CdZnOS (P4/nmm)

This crystal was modelled from CdCoOS (P4/nmm) by replacing Co by Zn.

Method
PBEsol: plane-wave DFT (our DFT code), gave the structure
HSE06: hybrid DFT (our DFT code), relaxed for itself
MACE-MPA-0: machine-learned potential, relaxed for itself
r2SCAN: meta-GGA DFT (our DFT code), relaxed for itself

Computing times, on virtual CPUs of a shared AMD EPYC server
Method | k-points | One run
PBEsol (our DFT code) | 10×10×4 | 44 s on 1 CPU
v2-sregTM (VASP) | 10×10×4 | not given
r2SCAN (our DFT code) | 10×10×4 | 46 s on 1 CPU
HSE06 (our DFT code) | 8×8×3 | 60 s on 4 CPUs
HSE06 (VASP) | 8×8×4 | not given
MACE-MPA-0 | n/a | under 1 s on 1 CPU
One run is the wall time to compute the 8-atom cell from scratch, at fixed geometry with those k-points, plus any analysis of its bands, orbitals and charges, which differs between methods. HSE06 (VASP) takes its exact exchange from every second k-point along each axis.

A machine-learned potential finds that this structure, once disturbed, distorts and gains at least 80 meV per atom. The formation energy's elemental references include the S8 molecule. HSE06 tends to make a metal's bands too wide and its moments too large, so a GGA is often nearer to measurement. The density of states is a broadened average over interpolated bands, and can be 20% or more from the value at the Fermi level itself.

Structure
The crystal is tetragonal, P4/nmm (No. 129, origin choice 1), with a = 3.812 Å, c = 8.969 Å. Its sites are O 2a (0, 0, 0); S 2c (0, 1/2, 0.340); Zn 2c (0, 1/2, 0.063); Cd 2c (1/2, 0, 0.356).

Properties
Property | Method and value
Formation energy (eV/atom) | PBEsol gives −0.802, HSE06 gives −0.850, r2SCAN gives −0.962
Volume per atom (Å³) | PBEsol gives 16.29, HSE06 gives 16.98, MACE-MPA-0 gives 17.21, r2SCAN gives 16.54
Density of states at E_F (states/eV per atom) | PBEsol gives 0.22, HSE06 gives 0.09, r2SCAN gives 0.20
Highest phonon at Γ (cm⁻¹) | PBEsol gives 573, HSE06 gives 601, MACE-MPA-0 gives 510, r2SCAN gives 588

It has no band gap in PBEsol, and the states at the Fermi level are mainly O p and Cd s. It has none in HSE06 either.

Stability
At 0 K, PBEsol finds it unstable, with imaginary vibration at the zone centre (down to 112i cm⁻¹).